Relaxed structures: Si4C3Ge

In Si4C3Ge, every Si atom was replaced by Sn or Pb. Each began in the structure of Si4C3Ge, and the atoms and the lattice relaxed within its symmetry.

Si4C3Ge (R3m), unstable to distortion according to a learned potential, relaxed in rev-vdW-DF2 (VASP):
{"group": "R3m", "cell": {"a": 3.048, "c": 39.871}, "sites": [["C", "3a", 0, 0, 0.0004], ["C", "3a", 0, 0, 0.2702], ["C", "3a", 0, 0, 0.7306], ["Ge", "3a", 0, 0, 0.4764], ["Si", "3a", 0, 0, 0.2226], ["Si", "3a", 0, 0, 0.4135], ["Si", "3a", 0, 0, 0.6832], ["Si", "3a", 0, 0, 0.953]]}

Si4C3Ge (R3m), unstable to distortion according to a learned potential, relaxed in LDA (CP2K):
{"group": "R3m", "cell": {"a": 3.007, "c": 38.572}, "sites": [["C", "3a", 0, 0, 0.2682], ["C", "3a", 0, 0, 0.7313], ["C", "3a", 0, 0, 0.9998], ["Ge", "3a", 0, 0, 0.5209], ["Si", "3a", 0, 0, 0.0482], ["Si", "3a", 0, 0, 0.3166], ["Si", "3a", 0, 0, 0.585], ["Si", "3a", 0, 0, 0.78]]}

Sn4C3Ge (R3m), relaxed in LDA (CP2K):
{"group": "R3m", "cell": {"a": 3.63, "c": 37.111}, "sites": [["C", "3a", 0, 0, 0.2569], ["C", "3a", 0, 0, 0.743], ["C", "3a", 0, 0, 0.9998], ["Ge", "3a", 0, 0, 0.4973], ["Sn", "3a", 0, 0, 0.1989], ["Sn", "3a", 0, 0, 0.4276], ["Sn", "3a", 0, 0, 0.6846], ["Sn", "3a", 0, 0, 0.9418]]}

Pb4C3Ge (R3m), unstable to distortion according to a learned potential, relaxed in LDA (CP2K):
{"group": "R3m", "cell": {"a": 3.778, "c": 38.485}, "sites": [["C", "3a", 0, 0, 0.2565], ["C", "3a", 0, 0, 0.7432], ["C", "3a", 0, 0, 0.9998], ["Ge", "3a", 0, 0, 0.4977], ["Pb", "3a", 0, 0, 0.1985], ["Pb", "3a", 0, 0, 0.4279], ["Pb", "3a", 0, 0, 0.6847], ["Pb", "3a", 0, 0, 0.9417]]}
